WTeO6 (P4mm)

WTeO6 was derived from WMoO6 (P4mm; itself made from WO3 by substitution) by replacing Mo by Te.

Method
PBE: plane-wave DFT (our DFT code), gave the structure
HSE06: hybrid DFT (our DFT code), at the PBE geometry
revTPSS: meta-GGA DFT (VASP), relaxed for itself

Computing times, on virtual CPUs of a shared Intel Xeon (Granite Rapids) server
Method | k-points | One run
PBE (our DFT code) | 5×5×6 | 37 s on 1 CPU
revTPSS (VASP) | 5×5×6 | not given
HSE06 (our DFT code) | 3×3×3 | 30 s on 1 CPU
One run is the wall time to compute the 8-atom cell from scratch, at fixed geometry with those k-points, plus any analysis of its bands, orbitals and charges, which differs between methods.

A machine-learned potential finds that this structure, once disturbed, distorts and gains at least 44 meV per atom. Spin-orbit coupling is left out of the properties listed below, though the crystal holds Te and W.

Properties
Property | Method and value
Band gap (eV) | PBE gives 0.42, HSE06 gives 1.86, revTPSS gives 0.74
Formation energy (eV/atom) | PBE gives −1.395, revTPSS gives −1.356
Volume per atom (Å³) | PBE gives 13.97, revTPSS gives 13.89
Bulk modulus (GPa) | PBE gives 178
Harmonic-mean electron mass (m_e) | PBE gives 0.309, revTPSS gives 0.320
Shear modulus (GPa) | PBE gives 112
Debye temperature from elasticity (K) | PBE gives 591

In PBE the valence edge is mainly O p; the conduction edge is mainly Te s, O p, O s and W d. In Quantum ESPRESSO, PBE gives a band gap of 0.00 eV, a formation energy of −1.217 eV/atom and a volume per atom of 14.61 Å³.

Stability
At 0 K, PBE finds it unstable, with imaginary vibration at the zone centre (down to 109i cm⁻¹). The machine-learned potential PET-OMat-S relaxes the crystal into a higher symmetry, or very nearly so.

Structure
The crystal is tetragonal (P4mm). Its primitive cell in fractional coordinates:
a, b, c = 5.38, 5.38, 3.861 Å; α, β, γ = 90°, 90°, 90°
O 0.5 0.5 0.4949
O 0 0 0.4992
O 0.2489 0.7511 0.9928
O 0.2489 0.2489 0.9928
O 0.7511 0.2489 0.9928
O 0.7511 0.7511 0.9928
Te 0.5 0.5 0.9944
W 0 0 0.0403

Te has 6 O at 1.91 to 1.93 Å; W has 6 O at 1.77 to 2.09 Å.